Relaxed structures: CsKCa2Bi2

In CsKCa2Bi2, every Bi atom was replaced by P, As or Sb. Each began in the structure of CsKCa2Bi2, and the atoms and the lattice relaxed within its symmetry.

CsKCa2Bi2 (P4mm), relaxed in LDA+SOC (our DFT code):
{"group": "P4mm", "cell": {"a": 5.318, "c": 8.431}, "sites": [["Bi", "1a", 0, 0, 0.4363], ["Bi", "1b", 0.5, 0.5, 0.8382], ["Ca", "2c", 0, 0.5, 0.6354], ["Cs", "1a", 0, 0, 0.0005], ["K", "1b", 0.5, 0.5, 0.2749]]}

CsKCa2P2 (P4mm), relaxed in HSE06 (VASP):
{"group": "P4mm", "cell": {"a": 5.061, "c": 7.82}, "sites": [["Ca", "2c", 0, 0.5, 0.6356], ["Cs", "1a", 0, 0, 0.0132], ["K", "1b", 0.5, 0.5, 0.2615], ["P", "1a", 0, 0, 0.4575], ["P", "1b", 0.5, 0.5, 0.8173]]}

CsKCa2P2 (P4mm), relaxed in PBEsol (VASP):
{"group": "P4mm", "cell": {"a": 5.007, "c": 7.703}, "sites": [["Ca", "2c", 0, 0.5, 0.6358], ["Cs", "1a", 0, 0, 0.0121], ["K", "1b", 0.5, 0.5, 0.2612], ["P", "1a", 0, 0, 0.4565], ["P", "1b", 0.5, 0.5, 0.8192]]}

CsKCa2P2 (P4mm), relaxed in LDA+SOC (our DFT code):
{"group": "P4mm", "cell": {"a": 4.928, "c": 7.569}, "sites": [["Ca", "2c", 0, 0.5, 0.636], ["Cs", "1a", 0, 0, 0.0115], ["K", "1b", 0.5, 0.5, 0.2613], ["P", "1a", 0, 0, 0.4545], ["P", "1b", 0.5, 0.5, 0.8214]]}

CsKCa2As2 (P4mm), relaxed in HSE06 (VASP):
{"group": "P4mm", "cell": {"a": 5.163, "c": 8.025}, "sites": [["As", "1a", 0, 0, 0.4535], ["As", "1b", 0.5, 0.5, 0.8211], ["Ca", "2c", 0, 0.5, 0.6355], ["Cs", "1a", 0, 0, 0.0106], ["K", "1b", 0.5, 0.5, 0.2646]]}

CsKCa2As2 (P4mm), relaxed in PBEsol (VASP):
{"group": "P4mm", "cell": {"a": 5.107, "c": 7.907}, "sites": [["As", "1a", 0, 0, 0.4523], ["As", "1b", 0.5, 0.5, 0.823], ["Ca", "2c", 0, 0.5, 0.6357], ["Cs", "1a", 0, 0, 0.0095], ["K", "1b", 0.5, 0.5, 0.2645]]}

CsKCa2As2 (P4mm), relaxed in LDA+SOC (our DFT code):
{"group": "P4mm", "cell": {"a": 5.021, "c": 7.752}, "sites": [["As", "1a", 0, 0, 0.4506], ["As", "1b", 0.5, 0.5, 0.8251], ["Ca", "2c", 0, 0.5, 0.6359], ["Cs", "1a", 0, 0, 0.009], ["K", "1b", 0.5, 0.5, 0.2642]]}

CsKCa2Sb2 (P4mm), relaxed in LDA+SOC (our DFT code):
{"group": "P4mm", "cell": {"a": 5.251, "c": 8.268}, "sites": [["Ca", "2c", 0, 0.5, 0.6358], ["Cs", "1a", 0, 0, 0.0009], ["K", "1b", 0.5, 0.5, 0.2733], ["Sb", "1a", 0, 0, 0.44], ["Sb", "1b", 0.5, 0.5, 0.8349]]}

CsKCa2Sb2 (P4mm), held on the lattice of CsKCa2Bi2, relaxed in HSE06 (VASP):
{"group": "P4mm", "cell": {"a": 5.478, "c": 8.75}, "sites": [["Ca", "2c", 0, 0.5, 0.6349], ["Cs", "1a", 0, 0, 0.0022], ["K", "1b", 0.5, 0.5, 0.2775], ["Sb", "1a", 0, 0, 0.4461], ["Sb", "1b", 0.5, 0.5, 0.8251]]}

CsKCa2Sb2 (P4mm), held on the lattice of CsKCa2Bi2, relaxed in PBEsol (VASP):
{"group": "P4mm", "cell": {"a": 5.409, "c": 8.608}, "sites": [["Ca", "2c", 0, 0.5, 0.6351], ["Cs", "1a", 0, 0, 0.0012], ["K", "1b", 0.5, 0.5, 0.2769], ["Sb", "1a", 0, 0, 0.4449], ["Sb", "1b", 0.5, 0.5, 0.8274]]}

CsKCa2Sb2 (P4mm), held on the lattice of CsKCa2Bi2, relaxed in r2SCAN (VASP):
{"group": "P4mm", "cell": {"a": 5.478, "c": 8.718}, "sites": [["Ca", "2c", 0, 0.5, 0.6349], ["Cs", "1a", 0, 0, 0.0023], ["K", "1b", 0.5, 0.5, 0.2768], ["Sb", "1a", 0, 0, 0.4469], ["Sb", "1b", 0.5, 0.5, 0.8249]]}

CsKCa2Sb2 (P4mm), held on the lattice of CsKCa2Bi2, relaxed in LDA+SOC (our DFT code):
{"group": "P4mm", "cell": {"a": 5.318, "c": 8.432}, "sites": [["Ca", "2c", 0, 0.5, 0.6354], ["Cs", "1a", 0, 0, 0.001], ["K", "1b", 0.5, 0.5, 0.2755], ["Sb", "1a", 0, 0, 0.4437], ["Sb", "1b", 0.5, 0.5, 0.8298]]}
